Relaxed structures: In6GaAlN8

One point defect at a time was put into In6GaAlN8: N vacancy (site 6 of 8); N vacancy (site 8 of 8); N interstitial. The perfect cell has 32 atoms. Its lattice was held, and the atoms relaxed.

In6GaAlN8 (Pm), relaxed in r2SCAN:
{"group": "Pm", "cell": {"a": 5.963, "b": 3.442, "c": 11.225, "beta": 90.01}, "sites": [["Al", "1a", 0.0003, 0, 0.754], ["Ga", "1b", 0.4992, 0.5, 0.7535], ["In", "1a", 0.3318, 0, 0.9905], ["In", "1a", 0.3329, 0, 0.5109], ["In", "1a", 0.9995, 0, 0.2506], ["In", "1b", 0.5005, 0.5, 0.2505], ["In", "1b", 0.834, 0.5, 0.5121], ["In", "1b", 0.8348, 0.5, 0.9894], ["N", "1a", 0.3254, 0, 0.7054], ["N", "1a", 0.333, 0, 0.1826], ["N", "1a", 0.9994, 0, 0.4424], ["N", "1a", 0.9999, 0, 0.9204], ["N", "1b", 0.5, 0.5, 0.9247], ["N", "1b", 0.5007, 0.5, 0.443], ["N", "1b", 0.8336, 0.5, 0.1816], ["N", "1b", 0.8417, 0.5, 0.707]]}

A neutral N vacancy (site 6 of 8) in In6GaAlN8 (Pm), 32-atom cell, spin-polarized, relaxed in r2SCAN:
31
Lattice="-5.963 3.4423 -0.0004 5.963 3.4423 0.0004 -0.0008 3.4423 -11.2251" pbc="T T T"
In -0.986 5.163 -11.097
In -3.987 6.883 -11.116
In 1.976 6.887 -11.115
In -0.983 8.606 -11.108
N -2.984 5.163 -10.372
N 2.981 5.163 -10.388
N -0.001 3.441 -10.323
N -0.001 6.886 -10.323
Ga 2.976 5.163 -8.464
Al -0.001 3.445 -8.45
Ga -2.985 5.163 -8.443
Al -0.001 6.882 -8.45
N -0.945 5.163 -7.938
N -4.02 6.89 -7.908
N 1.943 6.88 -7.908
N -0.95 8.606 -7.93
In -0.99 5.163 -5.754
In 2.035 3.522 -5.711
In 4.884 5.163 -5.73
In 2.035 6.805 -5.711
N 0.005 3.43 -4.987
N -2.989 5.163 -4.99
N 0.005 6.897 -4.987
In -0.007 3.445 -2.829
In -2.974 5.163 -2.826
In 2.98 5.163 -2.817
In -0.007 6.882 -2.829
N -3.979 3.441 -2.062
N 1.984 3.443 -2.062
N -0.998 1.721 -2.05
N -0.991 5.163 -2.042

A neutral N vacancy (site 6 of 8) in In6GaAlN8 (Pm), 32-atom cell, spin-polarized, relaxed in PBEsol:
31
Lattice="-5.9503 3.4355 -0.0004 5.9503 3.4355 0.0004 -0.0007 3.4355 -11.2068" pbc="T T T"
In -0.984 5.153 -11.085
In -3.978 6.868 -11.104
In 1.972 6.874 -11.103
In -0.982 8.589 -11.093
N -2.977 5.153 -10.356
N 2.974 5.153 -10.373
N 0 3.434 -10.309
N 0 6.873 -10.309
Al -0.003 3.439 -8.429
Ga -2.978 5.153 -8.425
Ga 2.97 5.153 -8.446
Al -0.003 6.868 -8.429
N -0.948 5.153 -7.921
N -4.008 6.876 -7.891
N 1.942 6.866 -7.89
N -0.953 8.589 -7.911
In 2.03 3.515 -5.702
In -0.988 5.153 -5.743
In 4.874 5.153 -5.719
In 2.03 6.792 -5.702
N 0.005 3.424 -4.977
N -2.983 5.153 -4.979
N 0.005 6.883 -4.977
In -0.007 3.438 -2.824
In -2.967 5.153 -2.82
In 2.976 5.153 -2.826
In -0.007 6.868 -2.824
N -3.969 3.433 -2.062
N 1.981 3.438 -2.062
N -0.995 1.718 -2.049
N -0.989 5.153 -2.039

A neutral N vacancy (site 8 of 8) in In6GaAlN8 (Pm), 32-atom cell, spin-polarized, relaxed in r2SCAN:
31
Lattice="-5.963 3.4423 -0.0004 5.963 3.4423 0.0004 -0.0008 3.4423 -11.2251" pbc="T T T"
In -0.978 5.163 -11.124
In -3.98 6.887 -11.132
In 1.983 6.882 -11.131
In -0.99 8.606 -11.114
N -2.972 5.163 -10.391
N 2.981 5.163 -10.38
N 0.002 3.444 -10.341
N 0.002 6.882 -10.341
Al 0.004 3.446 -8.462
Ga -2.98 5.163 -8.452
Ga 2.972 5.163 -8.457
Al 0.004 6.881 -8.462
N -0.939 8.606 -7.952
N -0.939 5.163 -7.934
N -4.023 6.882 -7.92
N 1.94 6.887 -7.92
In 4.971 5.163 -5.765
In 1.98 3.444 -5.723
In -0.985 5.163 -5.73
In 1.98 6.883 -5.723
N -2.978 5.163 -4.982
N 2.991 5.163 -4.963
N -0.01 3.433 -4.944
N -0.01 6.894 -4.944
In -0.052 3.366 -2.781
In -2.981 5.163 -2.826
In 3.059 5.163 -2.795
In -0.052 6.96 -2.781
N -3.987 3.433 -2.066
N 1.976 3.452 -2.065
N -0.985 5.163 -2.05

A neutral N vacancy (site 8 of 8) in In6GaAlN8 (Pm), 32-atom cell, spin-polarized, relaxed in PBEsol:
31
Lattice="-5.9503 3.4355 -0.0004 5.9503 3.4355 0.0004 -0.0007 3.4355 -11.2068" pbc="T T T"
In -0.983 5.153 -11.122
In -3.973 6.874 -11.111
In 1.977 6.868 -11.111
In -0.988 8.589 -11.097
N -2.969 5.153 -10.375
N 2.974 5.153 -10.364
N -0.002 3.44 -10.33
N -0.002 6.866 -10.33
Al 0.001 3.441 -8.443
Ga -2.974 5.153 -8.434
Ga 2.967 5.153 -8.437
Al 0.001 6.866 -8.443
N -0.944 5.153 -7.918
N -4.012 6.869 -7.904
N 1.938 6.873 -7.904
N -0.942 8.589 -7.938
In 4.961 5.153 -5.757
In 1.978 3.438 -5.715
In -0.984 5.153 -5.723
In 1.978 6.868 -5.715
N -2.972 5.153 -4.972
N -0.009 3.426 -4.936
N 2.988 5.153 -4.947
N -0.009 6.881 -4.936
In -0.046 3.362 -2.783
In -2.973 5.153 -2.823
In 3.056 5.153 -2.788
In -0.046 6.945 -2.783
N -3.975 3.427 -2.059
N 1.975 3.444 -2.059
N -0.98 5.153 -2.047

A neutral N interstitial in In6GaAlN8 (Pm), 32-atom cell, spin-polarized, relaxed in r2SCAN:
33
Lattice="-5.963 3.4423 -0.0004 5.963 3.4423 0.0004 -0.0008 3.4423 -11.2251" pbc="T T T"
In 2.06 6.951 -11.166
In -0.969 8.677 -11.168
In -0.927 5.233 -11.092
In -3.967 6.923 -11.128
N -2.928 5.229 -10.378
N 3.008 5.205 -10.412
N 0.073 6.993 -10.428
N 0.018 3.479 -10.341
Al 0.178 7.089 -8.57
Al 0.057 3.449 -8.462
Ga -3.103 5.178 -8.459
Ga 3.011 5.197 -8.493
N -0.221 5.347 -8.075
N 1.99 6.93 -7.96
N -0.871 8.596 -7.978
N -3.973 6.881 -7.925
N -1.378 4.662 -7.724
In 1.983 3.462 -5.751
In 4.979 5.162 -5.809
In 1.949 6.875 -5.792
In -1.069 5.113 -5.571
N 0.007 3.41 -4.953
N 2.996 5.187 -5.015
N -0.036 6.865 -5
N -3.077 5.154 -4.941
In 3.013 5.205 -2.851
In 0.02 3.454 -2.8
In -3.006 5.179 -2.8
In 0 6.917 -2.837
N -3.984 3.449 -2.056
N 2.016 3.492 -2.079
N -0.997 5.189 -2.098
N -0.98 1.743 -2.033

A neutral N interstitial in In6GaAlN8 (Pm), 32-atom cell, spin-polarized, relaxed in PBEsol:
33
Lattice="-5.9503 3.4355 -0.0004 5.9503 3.4355 0.0004 -0.0007 3.4355 -11.2068" pbc="T T T"
In 2.061 6.94 -11.151
In -0.967 8.66 -11.161
In -0.92 5.222 -11.074
In -3.955 6.908 -11.114
N -2.917 5.22 -10.358
N 3.004 5.196 -10.398
N 0.076 6.982 -10.421
N 0.02 3.469 -10.33
Al 0.18 7.078 -8.558
Ga 3.01 5.19 -8.477
Al 0.068 3.436 -8.447
Ga -3.096 5.171 -8.438
N -0.222 5.334 -8.07
N -0.874 8.585 -7.963
N -3.958 6.875 -7.909
N 1.993 6.913 -7.944
N -1.367 4.667 -7.699
In 4.966 5.151 -5.799
In 1.937 6.856 -5.783
In 1.976 3.458 -5.741
In -1.078 5.097 -5.545
N 2.989 5.177 -5.005
N -0.043 6.848 -4.992
N 0.005 3.399 -4.942
N -3.086 5.142 -4.931
In 0.021 3.445 -2.794
In -3.005 5.167 -2.795
In 3.008 5.195 -2.849
In -0.001 6.903 -2.835
N -3.978 3.438 -2.053
N 2.013 3.487 -2.077
N -0.998 5.177 -2.101
N -0.978 1.738 -2.028
